Computed properties of PtGeSi (Amm2)

PtGeSi was modelled from PtPdSi (Amm2; itself made from Pd2Si by substitution) by replacing Pd by Ge.

Method
The geometry is from PBEsol (VASP, 500 eV cutoff) under symmetry constraints. Values from the machine-learned potential MACE-MPA-0 follow a separate relaxation.

Computing times, on virtual CPUs of a shared server
Method | k-points | One run
PBEsol (VASP) | 8×5×5 | 3.2 min on 2 CPUs
MACE-MPA-0 | n/a | under 1 s on 1 CPU
One run is the wall time to compute the 9-atom cell from scratch, at fixed geometry with those k-points, plus any analysis of its bands, orbitals and charges, which differs between methods.

An atom moved by 1.3 Å as the cell relaxed, so its bonds may not be those that it was built with. The density of states is a broadened average over interpolated bands, and can be 20% or more from the value at the Fermi level itself.

Properties
Property | Method and value
Formation energy (eV/atom) | PBEsol gives −0.304, MACE-MPA-0 gives −0.250
Volume per atom (Å³) | PBEsol gives 15.99, MACE-MPA-0 gives 16.59
Bulk modulus (GPa) | MACE-MPA-0 gives 112
Density of states at E_F (states/eV per atom) | PBEsol gives 0.34

It has no band gap in PBEsol.

Stability
At 0 K, MACE-MPA-0 finds no imaginary vibration in a supercell of 72 atoms.

Structure
The crystal is orthorhombic, Amm2 (No. 38), with a = 3.876 Å, b = 10.474 Å, c = 7.088 Å. Its sites are Si 4d (0, 0.1483, 0.430), 2b (1/2, 0, 0.183); Ge 2a (0, 0, 0.780), 4e (1/2, 0.2919, 0.248); Pt 4d (0, 0.1353, 0.076), 2b (1/2, 0, 0.530).